Relaxed structures from a DFT study of Al on C's site in C (Fd-3m)

They can include metastable forms and reference structures, such as a clean host or a free molecule. Learned potentials proposed many of the starting structures, and made any amorphous part.

A periodic cell (AlC127, charge -1), relaxed in DD-RSH-CAM:
128
Lattice="7.1195 -7.1195 0 7.1195 0 7.1195 0 -7.1195 7.1195" pbc="T T T"
C 4.875 -3.984 1.328
C 3.134 -2.244 1.328
C 6.548 -5.656 1.462
C 1.463 -0.571 1.46
C 3.997 -4.892 2.226
C 2.225 -3.12 2.226
C 7.586 -8.481 2.252
C 5.755 -6.652 2.252
C 6.676 -7.562 3.117
C 4.875 -5.79 3.134
C 8.453 -5.785 3.118
C 3.113 -4.006 3.113
C 6.681 -3.985 3.134
C 1.329 -2.243 3.133
C 4.896 -2.223 3.113
C 3.134 -0.438 3.133
C 7.568 -10.234 4.004
C 5.785 -8.453 4.005
C 9.345 -8.456 4.01
C 4.003 -6.67 4.004
C 7.563 -6.674 4.006
C 2.225 -4.892 3.998
C 5.781 -4.892 4.01
C 4.003 -3.114 4.004
C 6.675 -9.344 4.894
C 4.896 -7.564 4.894
C 8.455 -7.564 4.896
C 3.134 -5.79 4.875
C 6.675 -5.784 4.896
C 10.235 -5.784 4.894
C 1.329 -3.985 4.875
C 4.896 -4.006 4.895
C 8.455 -4.005 4.894
C 3.113 -2.223 4.895
C 6.681 -2.244 4.874
C 4.875 -0.438 4.874
C 7.585 -11.986 5.756
C 5.785 -10.233 5.785
C 9.345 -10.228 5.782
C 4.004 -8.452 5.785
C 7.563 -8.453 5.784
C 11.117 -8.456 5.782
C 2.252 -6.652 5.756
C 5.784 -6.674 5.784
C 9.342 -6.674 5.785
C 4.009 -4.892 5.782
C 7.563 -4.895 5.784
C 5.781 -3.12 5.782
C 1.463 -5.658 6.548
C 6.548 -0.573 6.545
C 6.677 -11.12 6.676
C 4.895 -9.343 6.674
C 8.455 -9.342 6.674
C 3.119 -7.563 6.675
C 6.675 -7.564 6.674
C 10.233 -7.564 6.674
C 4.897 -5.784 6.674
C 8.455 -5.784 6.674
C 12.011 -5.786 6.675
C 3.134 -3.986 6.68
C 6.675 -4.006 6.673
C 10.234 -4.004 6.674
C 4.875 -2.244 6.68
C 8.454 -2.229 6.675
C 9.371 -11.985 7.542
C 12.874 -8.483 7.542
Al 7.559 -13.794 7.563
C 5.754 -11.985 7.585
C 4.003 -10.234 7.568
C 7.563 -10.231 7.564
C 11.123 -10.234 7.559
C 2.252 -8.482 7.586
C 5.784 -8.453 7.564
C 9.342 -8.453 7.564
C 4.006 -6.674 7.564
C 7.563 -6.674 7.563
C 11.121 -6.674 7.564
C 5.784 -4.895 7.563
C 9.342 -4.895 7.564
C 7.563 -3.116 7.564
C 8.453 -11.12 8.452
C 6.675 -9.342 8.454
C 10.235 -9.344 8.453
C 4.897 -7.564 8.454
C 8.455 -7.564 8.454
C 12.011 -7.562 8.452
C 3.119 -5.785 8.452
C 6.675 -5.784 8.453
C 10.232 -5.784 8.454
C 4.896 -4.004 8.454
C 8.455 -4.006 8.453
C 6.677 -2.228 8.452
C 11.124 -12.015 9.342
C 5.781 -10.227 9.346
C 9.342 -10.233 9.342
C 12.905 -10.234 9.342
C 4.009 -8.456 9.345
C 7.563 -8.453 9.343
C 11.122 -8.453 9.342
C 5.784 -6.674 9.342
C 9.342 -6.674 9.343
C 7.563 -4.895 9.342
C 9.371 -13.816 9.372
C 7.542 -11.984 9.373
C 10.234 -11.124 10.232
C 8.455 -9.344 10.233
C 12.016 -9.343 10.232
C 6.675 -7.564 10.231
C 10.235 -7.564 10.233
C 4.895 -5.784 10.233
C 8.455 -5.784 10.231
C 6.676 -4.004 10.233
C 11.122 -13.798 11.124
C 9.342 -12.015 11.124
C 12.905 -12.015 11.123
C 7.559 -10.234 11.123
C 11.123 -10.234 11.123
C 5.781 -8.456 11.117
C 9.342 -8.452 11.122
C 7.563 -6.674 11.121
C 12.016 -11.125 12.014
C 10.234 -9.343 12.014
C 8.453 -7.563 12.009
C 6.677 -5.786 12.01
C 12.874 -13.815 12.874
C 11.123 -12.015 12.905
C 9.342 -10.235 12.904
C 7.542 -8.483 12.873

A periodic cell (AlC127, charge +3), relaxed in DD-RSH-CAM:
128
Lattice="7.1195 -7.1195 0 7.1195 0 7.1195 0 -7.1195 7.1195" pbc="T T T"
C 4.87 -3.973 1.358
C 3.137 -2.244 1.351
C 6.504 -5.61 1.513
C 1.471 -0.597 1.5
C 5.779 -6.674 2.247
C 4.006 -4.89 2.229
C 2.231 -3.118 2.23
C 7.581 -8.482 2.261
C 6.681 -7.562 3.138
C 4.87 -5.763 3.147
C 8.457 -5.785 3.136
C 3.114 -3.999 3.119
C 6.657 -3.976 3.144
C 1.34 -2.249 3.148
C 4.893 -2.22 3.117
C 3.138 -0.45 3.145
C 7.566 -10.23 4.008
C 5.788 -8.452 4.013
C 9.351 -8.453 4.015
C 4.012 -6.678 4.007
C 7.569 -6.672 4.018
C 2.231 -4.888 4.001
C 5.79 -4.89 4.016
C 4.012 -3.111 4.008
C 6.678 -9.339 4.901
C 4.899 -7.56 4.902
C 8.458 -7.562 4.906
C 3.138 -5.77 4.871
C 6.678 -5.781 4.906
C 10.236 -5.782 4.902
C 1.34 -3.973 4.868
C 4.893 -4.002 4.9
C 8.458 -4.004 4.902
C 3.114 -2.222 4.898
C 6.656 -2.245 4.872
C 4.871 -0.459 4.87
C 7.581 -11.979 5.756
C 5.788 -10.227 5.787
C 9.351 -10.224 5.786
C 11.125 -8.451 5.788
C 4.009 -8.45 5.788
C 7.569 -8.449 5.791
C 2.253 -6.662 5.762
C 5.79 -6.67 5.791
C 9.349 -6.671 5.791
C 4.014 -4.89 5.787
C 7.569 -4.893 5.791
C 5.791 -3.119 5.788
C 1.471 -5.625 6.517
C 6.503 -0.612 6.504
C 6.683 -11.104 6.676
C 4.899 -9.337 6.678
C 8.459 -9.335 6.677
C 3.123 -7.556 6.681
C 6.677 -7.56 6.679
C 10.231 -7.56 6.679
C 4.9 -5.78 6.679
C 8.457 -5.782 6.681
C 12.003 -5.782 6.679
C 3.136 -3.979 6.666
C 6.678 -4.008 6.68
C 10.236 -4.003 6.679
C 4.87 -2.249 6.658
C 8.457 -2.235 6.681
Al 7.578 -13.79 7.568
C 5.781 -11.995 7.562
C 9.37 -11.987 7.565
C 4.013 -10.232 7.558
C 7.569 -10.222 7.567
C 11.132 -10.228 7.578
C 2.251 -8.474 7.572
C 12.901 -8.466 7.574
C 5.79 -8.449 7.568
C 9.348 -8.449 7.569
C 4.014 -6.671 7.568
C 7.569 -6.671 7.568
C 11.127 -6.671 7.568
C 5.79 -4.893 7.569
C 9.349 -4.892 7.568
C 7.569 -3.118 7.569
C 8.456 -11.105 8.454
C 6.678 -9.334 8.457
C 10.236 -9.338 8.457
C 4.9 -7.561 8.458
C 8.457 -7.558 8.456
C 12.003 -7.559 8.457
C 3.124 -5.785 8.455
C 6.678 -5.782 8.457
C 10.232 -5.781 8.457
C 4.899 -4.005 8.458
C 8.457 -4.006 8.458
C 6.682 -2.238 8.461
C 11.129 -12.011 9.348
C 5.79 -10.223 9.349
C 9.351 -10.227 9.35
C 4.014 -8.451 9.349
C 7.57 -8.448 9.345
C 5.79 -6.67 9.345
C 9.349 -6.67 9.346
C 7.569 -4.892 9.346
C 9.372 -13.798 9.374
C 7.578 -11.995 9.365
C 12.907 -10.235 9.35
C 11.127 -8.453 9.351
C 10.236 -11.121 10.237
C 8.458 -9.338 10.234
C 12.018 -9.341 10.239
C 6.678 -7.559 10.229
C 10.236 -7.56 10.234
C 4.899 -5.782 10.234
C 8.457 -5.78 10.231
C 6.678 -4.002 10.236
C 11.132 -13.783 11.13
C 9.351 -12.009 11.132
C 12.906 -12.008 11.123
C 7.584 -10.23 11.128
C 11.128 -10.23 11.128
C 5.79 -8.451 11.119
C 9.352 -8.452 11.124
C 7.569 -6.67 11.12
C 12.018 -11.119 12.017
C 10.237 -9.34 12.018
C 8.457 -7.557 12
C 6.681 -5.778 11.998
C 12.899 -13.786 12.889
C 11.127 -12.008 12.905
C 9.351 -10.234 12.906
C 7.577 -8.466 12.891

A periodic cell (AlC127, charge +2, net moment 3 μB), relaxed in DD-RSH-CAM:
128
Lattice="7.1195 -7.1195 0 7.1195 0 7.1195 0 -7.1195 7.1195" pbc="T T T"
C 4.871 -3.982 1.341
C 3.136 -2.248 1.345
C 6.525 -5.632 1.488
C 1.498 -0.609 1.5
C 7.566 -8.478 2.249
C 3.998 -4.893 2.226
C 2.225 -3.121 2.226
C 5.758 -6.669 2.251
C 6.675 -7.562 3.127
C 4.871 -5.779 3.137
C 8.452 -5.784 3.128
C 3.114 -4.005 3.113
C 6.665 -3.982 3.137
C 1.34 -2.248 3.138
C 4.895 -2.224 3.114
C 3.136 -0.455 3.137
C 7.562 -10.234 4.004
C 5.783 -8.456 4.007
C 9.344 -8.456 4.011
C 4.002 -6.678 4.005
C 7.563 -6.674 4.011
C 2.225 -4.892 3.997
C 5.781 -4.893 4.01
C 4.004 -3.114 4.004
C 6.675 -9.343 4.895
C 4.897 -7.563 4.896
C 8.454 -7.564 4.9
C 3.136 -5.773 4.871
C 6.674 -5.784 4.898
C 10.233 -5.784 4.896
C 1.34 -3.981 4.87
C 4.895 -4.004 4.893
C 8.454 -4.007 4.896
C 3.114 -2.224 4.894
C 6.665 -2.247 4.871
C 4.871 -0.45 4.87
C 7.566 -11.989 5.758
C 5.782 -10.231 5.782
C 9.344 -10.227 5.781
C 4.007 -8.456 5.782
C 7.562 -8.453 5.785
C 11.117 -8.455 5.782
C 2.247 -6.676 5.76
C 5.785 -6.674 5.785
C 9.342 -6.674 5.785
C 4.011 -4.892 5.782
C 7.563 -4.896 5.786
C 5.781 -3.12 5.783
C 1.498 -5.62 6.508
C 6.525 -0.597 6.519
C 6.676 -11.111 6.676
C 4.896 -9.342 6.674
C 8.454 -9.339 6.674
C 3.127 -7.563 6.675
C 6.675 -7.563 6.674
C 10.229 -7.564 6.674
C 4.899 -5.784 6.674
C 8.454 -5.785 6.675
C 12.002 -5.786 6.675
C 3.136 -3.981 6.662
C 6.675 -4.008 6.673
C 10.233 -4.006 6.674
C 4.871 -2.246 6.667
C 8.452 -2.239 6.673
Al 7.57 -13.793 7.564
C 5.759 -11.988 7.567
C 9.367 -11.99 7.565
C 4.002 -10.233 7.559
C 7.563 -10.227 7.564
C 11.122 -10.235 7.568
C 2.247 -8.477 7.562
C 5.785 -8.453 7.564
C 9.342 -8.453 7.564
C 12.878 -8.48 7.56
C 4.011 -6.674 7.564
C 7.562 -6.674 7.563
C 11.118 -6.674 7.564
C 5.785 -4.895 7.563
C 9.342 -4.896 7.563
C 7.563 -3.121 7.564
C 8.452 -11.109 8.454
C 6.674 -9.339 8.454
C 10.233 -9.342 8.453
C 4.899 -7.564 8.454
C 8.453 -7.562 8.452
C 12.002 -7.562 8.452
C 3.127 -5.786 8.452
C 6.675 -5.784 8.453
C 10.229 -5.784 8.454
C 4.896 -4.006 8.453
C 8.454 -4.009 8.453
C 6.676 -2.236 8.451
C 11.126 -12.012 9.345
C 5.782 -10.228 9.345
C 9.345 -10.23 9.345
C 12.902 -10.237 9.345
C 4.011 -8.456 9.345
C 7.564 -8.452 9.341
C 11.12 -8.455 9.345
C 5.785 -6.674 9.342
C 9.342 -6.675 9.342
C 7.562 -4.895 9.342
C 9.367 -13.792 9.368
C 7.562 -11.986 9.371
C 10.234 -11.124 10.233
C 8.454 -9.342 10.231
C 12.015 -9.344 10.233
C 6.674 -7.565 10.228
C 10.233 -7.563 10.231
C 4.896 -5.785 10.231
C 8.454 -5.784 10.228
C 6.675 -4.005 10.232
C 11.121 -13.789 11.122
C 9.345 -12.012 11.127
C 12.902 -12.012 11.12
C 7.571 -10.234 11.123
C 11.123 -10.233 11.123
C 5.782 -8.455 11.117
C 9.345 -8.455 11.119
C 7.563 -6.674 11.116
C 12.015 -11.124 12.013
C 10.234 -9.344 12.013
C 8.452 -7.564 11.999
C 6.676 -5.787 12
C 12.878 -13.798 12.876
C 11.121 -12.012 12.902
C 9.345 -10.238 12.902
C 7.562 -8.481 12.875
